Relaxed structures: Ti3Nb2W2N7

The amount of Pb in Ti3Nb2W2N7 was varied, by putting it in place of one W atom (site 2 of 2) in cells of 56 and 28 atoms. In each cell the atoms and the lattice relaxed.

Ti3Nb2W2N7 (P3m1), relaxed in r2SCAN+SOC:
{"group": "P3m1", "cell": {"a": 2.889, "c": 19.652}, "sites": [["N", "1c", "2/3", "1/3", 0.1451], ["N", "1c", "2/3", "1/3", 0.2901], ["N", "1c", "2/3", "1/3", 0.4259], ["N", "1c", "2/3", "1/3", 0.5693], ["N", "1c", "2/3", "1/3", 0.7153], ["N", "1c", "2/3", "1/3", 0.8584], ["N", "1c", "2/3", "1/3", 0.9957], ["Nb", "1a", 0, 0, 0.0735], ["Nb", "1a", 0, 0, 0.6423], ["Ti", "1a", 0, 0, 0.2153], ["Ti", "1a", 0, 0, 0.5011], ["Ti", "1a", 0, 0, 0.7836], ["W", "1a", 0, 0, 0.3581], ["W", "1a", 0, 0, 0.9263]]}

Ti3Nb2W2N7 (P3m1), relaxed in HISS:
{"group": "P3m1", "cell": {"a": 2.864, "c": 19.503}, "sites": [["N", "1c", "2/3", "1/3", 0.1449], ["N", "1c", "2/3", "1/3", 0.2905], ["N", "1c", "2/3", "1/3", 0.4256], ["N", "1c", "2/3", "1/3", 0.5692], ["N", "1c", "2/3", "1/3", 0.7152], ["N", "1c", "2/3", "1/3", 0.8591], ["N", "1c", "2/3", "1/3", 0.9953], ["Nb", "1a", 0, 0, 0.0738], ["Nb", "1a", 0, 0, 0.6422], ["Ti", "1a", 0, 0, 0.2153], ["Ti", "1a", 0, 0, 0.5013], ["Ti", "1a", 0, 0, 0.7831], ["W", "1a", 0, 0, 0.3582], ["W", "1a", 0, 0, 0.9263]]}

Pb substituting for W (site 2 of 2) in Ti3Nb2W2N7 (P3m1), 12.5% Pb, relaxed in r2SCAN:
{"group": "P3m1", "cell": {"a": 5.822, "c": 19.669}, "sites": [["N", "1b", "1/3", "2/3", 0.1469], ["N", "1b", "1/3", "2/3", 0.2908], ["N", "1b", "1/3", "2/3", 0.4259], ["N", "1b", "1/3", "2/3", 0.5693], ["N", "1b", "1/3", "2/3", 0.7141], ["N", "1b", "1/3", "2/3", 0.8592], ["N", "1b", "1/3", "2/3", 0.9943], ["N", "3d", 0.3328, 0.1664, 0.7141], ["N", "3d", 0.3332, 0.1666, 0.2907], ["N", "3d", 0.3334, 0.1667, 0.4258], ["N", "3d", 0.3338, 0.1669, 0.5691], ["N", "3d", 0.334, 0.167, 0.1466], ["N", "3d", 0.3541, 0.177, 0.0026], ["N", "3d", 0.3627, 0.1813, 0.8504], ["Nb", "1a", 0, 0, 0.0741], ["Nb", "1a", 0, 0, 0.6415], ["Nb", "3d", 0.5, 0, 0.6419], ["Nb", "3d", 0.5019, 0.0038, 0.0748], ["Pb", "1a", 0, 0, 0.9237], ["Ti", "1a", 0, 0, 0.2155], ["Ti", "1a", 0, 0, 0.5009], ["Ti", "1a", 0, 0, 0.7818], ["Ti", "3d", 0, 0.5, 0.5011], ["Ti", "3d", 0.0011, 0.5006, 0.2159], ["Ti", "3d", 0.0047, 0.5023, 0.7835], ["W", "1a", 0, 0, 0.3583], ["W", "3d", 0.0007, 0.5003, 0.9262], ["W", "3d", 0.5, 0.0001, 0.3584]]}

Pb substituting for W (site 2 of 2) in Ti3Nb2W2N7 (P3m1), 12.5% Pb, relaxed in PBEsol:
{"group": "P3m1", "cell": {"a": 5.789, "c": 19.547}, "sites": [["N", "1b", "1/3", "2/3", 0.1471], ["N", "1b", "1/3", "2/3", 0.2903], ["N", "1b", "1/3", "2/3", 0.4264], ["N", "1b", "1/3", "2/3", 0.5692], ["N", "1b", "1/3", "2/3", 0.7137], ["N", "1b", "1/3", "2/3", 0.8587], ["N", "1b", "1/3", "2/3", 0.9952], ["N", "3d", 0.3328, 0.1664, 0.7138], ["N", "3d", 0.3332, 0.1666, 0.2902], ["N", "3d", 0.3334, 0.1667, 0.4263], ["N", "3d", 0.3335, 0.1668, 0.569], ["N", "3d", 0.3339, 0.167, 0.1468], ["N", "3d", 0.3548, 0.1774, 0.0032], ["N", "3d", 0.3629, 0.1814, 0.8503], ["Nb", "1a", 0, 0, 0.0742], ["Nb", "1a", 0, 0, 0.6414], ["Nb", "3d", 0.0002, 0.5001, 0.6417], ["Nb", "3d", 0.5017, 0.0034, 0.0749], ["Pb", "1a", 0, 0, 0.9239], ["Ti", "1a", 0, 0, 0.2157], ["Ti", "1a", 0, 0, 0.5007], ["Ti", "1a", 0, 0, 0.7819], ["Ti", "3d", 0.0008, 0.5004, 0.7833], ["Ti", "3d", 0.001, 0.5005, 0.2161], ["Ti", "3d", 0.5, 0, 0.5008], ["W", "1a", 0, 0, 0.3583], ["W", "3d", 0.0006, 0.5003, 0.9263], ["W", "3d", 0.5, 0.0001, 0.3583]]}

Pb substituting for W (site 2 of 2) in Ti3Nb2W2N7 (P3m1), 12.5% Pb, relaxed in r2SCAN+SOC:
{"group": "P3m1", "cell": {"a": 5.821, "c": 19.664}, "sites": [["N", "1b", "1/3", "2/3", 0.1469], ["N", "1b", "1/3", "2/3", 0.2907], ["N", "1b", "1/3", "2/3", 0.426], ["N", "1b", "1/3", "2/3", 0.5692], ["N", "1b", "1/3", "2/3", 0.7141], ["N", "1b", "1/3", "2/3", 0.8592], ["N", "1b", "1/3", "2/3", 0.9943], ["N", "3d", 0.3328, 0.1664, 0.7141], ["N", "3d", 0.3332, 0.1666, 0.2906], ["N", "3d", 0.3334, 0.1667, 0.4259], ["N", "3d", 0.3338, 0.1669, 0.569], ["N", "3d", 0.3339, 0.167, 0.1467], ["N", "3d", 0.3542, 0.1771, 0.0028], ["N", "3d", 0.3629, 0.1814, 0.8503], ["Nb", "1a", 0, 0, 0.0741], ["Nb", "1a", 0, 0, 0.6415], ["Nb", "3d", 0.5, 0, 0.6419], ["Nb", "3d", 0.5019, 0.0038, 0.0748], ["Pb", "1a", 0, 0, 0.9237], ["Ti", "1a", 0, 0, 0.2156], ["Ti", "1a", 0, 0, 0.5009], ["Ti", "1a", 0, 0, 0.7819], ["Ti", "3d", 0, 0.5, 0.501], ["Ti", "3d", 0.0011, 0.5005, 0.2159], ["Ti", "3d", 0.0044, 0.5022, 0.7836], ["W", "1a", 0, 0, 0.3583], ["W", "3d", 0.0005, 0.5003, 0.9263], ["W", "3d", 0.5, 0.0001, 0.3584]]}

Pb substituting for W (site 2 of 2) in Ti3Nb2W2N7 (P3m1), 12.5% Pb, relaxed in HSE06:
{"group": "P3m1", "cell": {"a": 5.789, "c": 19.56}, "sites": [["N", "1b", "1/3", "2/3", 0.1465], ["N", "1b", "1/3", "2/3", 0.2909], ["N", "1b", "1/3", "2/3", 0.4259], ["N", "1b", "1/3", "2/3", 0.5694], ["N", "1b", "1/3", "2/3", 0.7141], ["N", "1b", "1/3", "2/3", 0.8595], ["N", "1b", "1/3", "2/3", 0.9941], ["N", "3d", 0.3322, 0.1661, 0.7141], ["N", "3d", 0.3332, 0.1666, 0.2909], ["N", "3d", 0.3336, 0.1668, 0.4259], ["N", "3d", 0.3339, 0.1669, 0.1463], ["N", "3d", 0.3345, 0.1673, 0.5692], ["N", "3d", 0.3535, 0.1767, 0.0024], ["N", "3d", 0.3625, 0.1813, 0.8506], ["Nb", "1a", 0, 0, 0.0739], ["Nb", "1a", 0, 0, 0.6415], ["Nb", "3d", 0.5002, 0.0003, 0.642], ["Nb", "3d", 0.502, 0.0039, 0.0747], ["Pb", "1a", 0, 0, 0.9236], ["Ti", "1a", 0, 0, 0.2154], ["Ti", "1a", 0, 0, 0.5011], ["Ti", "1a", 0, 0, 0.7818], ["Ti", "3d", 0.0012, 0.5006, 0.2157], ["Ti", "3d", 0.0077, 0.5039, 0.7836], ["Ti", "3d", 0.5004, 0.0007, 0.5013], ["W", "1a", 0, 0, 0.3584], ["W", "3d", 0.0006, 0.5003, 0.9263], ["W", "3d", 0.5, 0, 0.3584]]}

Pb substituting for W (site 2 of 2) in Ti3Nb2W2N7 (P3m1), 25% Pb, relaxed in r2SCAN (doubtful: the result may have an error that comes from the set-up or the analysis):
28
Lattice="2.9207 0 0 -1.4603 2.5294 0 0 0 40.5028" pbc="T T T"
Nb 0 0 1.383
N 1.46 0.843 2.783
Ti 0 0 4.16
N 1.46 0.843 5.629
W 0 0 6.958
N 1.46 0.843 8.282
Ti 0 0 9.765
N 1.46 0.843 11.086
Nb 0 0 12.524
N 1.46 0.843 13.894
Ti 0 0 15.413
N 1.46 0.843 16.382
Pb 0 0 18.961
N 1.46 0.843 21.067
Nb 0 0 22.288
N 1.46 0.843 23.769
Ti 0 0 25.055
N 1.46 0.843 26.554
W 0 0 27.873
N 1.46 0.843 29.2
Ti 0 0 30.677
N 1.46 0.843 32.016
Nb 0 0 33.443
N 1.46 0.843 34.869
Ti 0 0 36.21
N 1.46 0.843 37.678
W 0 0 39.005
N 1.46 0.843 40.366

Pb substituting for W (site 2 of 2) in Ti3Nb2W2N7 (P3m1), 25% Pb, relaxed in PBEsol (doubtful: the result may have an error that comes from the set-up or the analysis):
28
Lattice="2.904 0 0 -1.452 2.5149 0 0 0 40.1597" pbc="T T T"
Nb 0 0 1.376
N 1.452 0.838 2.77
Ti 0 0 4.137
N 1.452 0.838 5.581
W 0 0 6.913
N 1.452 0.838 8.238
Ti 0 0 9.697
N 1.452 0.838 11.018
Nb 0 0 12.442
N 1.452 0.838 13.804
Ti 0 0 15.303
N 1.452 0.838 16.286
Pb 0 0 18.76
N 1.452 0.838 20.851
Nb 0 0 22.07
N 1.452 0.838 23.538
Ti 0 0 24.826
N 1.452 0.838 26.3
W 0 0 27.621
N 1.452 0.838 28.95
Ti 0 0 30.403
N 1.452 0.838 31.739
Nb 0 0 33.154
N 1.452 0.838 34.568
Ti 0 0 35.906
N 1.452 0.838 37.347
W 0 0 38.677
N 1.452 0.838 40.04

Pb substituting for W (site 2 of 2) in Ti3Nb2W2N7 (P3m1), 25% Pb, relaxed in r2SCAN+SOC (doubtful: the result may have an error that comes from the set-up or the analysis):
28
Lattice="2.9207 0 0 -1.4604 2.5294 0 0 0 40.536" pbc="T T T"
Nb 0 0 1.382
N 1.46 0.843 2.781
Ti 0 0 4.16
N 1.46 0.843 5.624
W 0 0 6.955
N 1.46 0.843 8.28
Ti 0 0 9.761
N 1.46 0.843 11.082
Nb 0 0 12.52
N 1.46 0.843 13.887
Ti 0 0 15.411
N 1.46 0.843 16.376
Pb 0 0 18.959
N 1.46 0.843 21.116
Nb 0 0 22.32
N 1.46 0.843 23.807
Ti 0 0 25.092
N 1.46 0.843 26.587
W 0 0 27.908
N 1.46 0.843 29.236
Ti 0 0 30.709
N 1.46 0.843 32.049
Nb 0 0 33.476
N 1.46 0.843 34.903
Ti 0 0 36.244
N 1.46 0.843 37.711
W 0 0 39.038
N 1.46 0.843 40.399

Pb substituting for W (site 2 of 2) in Ti3Nb2W2N7 (P3m1), 25% Pb, relaxed in HISS (doubtful: the result may have an error that comes from the set-up or the analysis):
28
Lattice="2.8959 0 0 -1.448 2.5079 0 0 0 40.1752" pbc="T T T"
Nb 0 0 1.377
N 1.448 0.836 2.755
Ti 0 0 4.127
N 1.448 0.836 5.59
W 0 0 6.904
N 1.448 0.836 8.214
Ti 0 0 9.693
N 1.448 0.836 10.997
Nb 0 0 12.422
N 1.448 0.836 13.784
Ti 0 0 15.292
N 1.448 0.836 16.242
Pb 0 0 18.863
N 1.448 0.836 20.893
Nb 0 0 22.119
N 1.448 0.836 23.571
Ti 0 0 24.844
N 1.448 0.836 26.336
W 0 0 27.642
N 1.448 0.836 28.953
Ti 0 0 30.426
N 1.448 0.836 31.749
Nb 0 0 33.164
N 1.448 0.836 34.581
Ti 0 0 35.904
N 1.448 0.836 37.383
W 0 0 38.687
N 1.448 0.836 40.029

Pb substituting for W (site 2 of 2) in Ti3Nb2W2N7 (P3m1), 25% Pb, relaxed in HSE06 (doubtful: the result may have an error that comes from the set-up or the analysis):
28
Lattice="2.9053 0 0 -1.4526 2.516 0 0 0 40.3025" pbc="T T T"
Nb 0 0 1.377
N 1.453 0.839 2.763
Ti 0 0 4.138
N 1.453 0.839 5.601
W 0 0 6.923
N 1.453 0.839 8.241
Ti 0 0 9.719
N 1.453 0.839 11.03
Nb 0 0 12.458
N 1.453 0.839 13.821
Ti 0 0 15.334
N 1.453 0.839 16.293
Pb 0 0 18.912
N 1.453 0.839 20.96
Nb 0 0 22.189
N 1.453 0.839 23.649
Ti 0 0 24.928
N 1.453 0.839 26.421
W 0 0 27.734
N 1.453 0.839 29.053
Ti 0 0 30.526
N 1.453 0.839 31.857
Nb 0 0 33.274
N 1.453 0.839 34.692
Ti 0 0 36.024
N 1.453 0.839 37.495
W 0 0 38.812
N 1.453 0.839 40.162
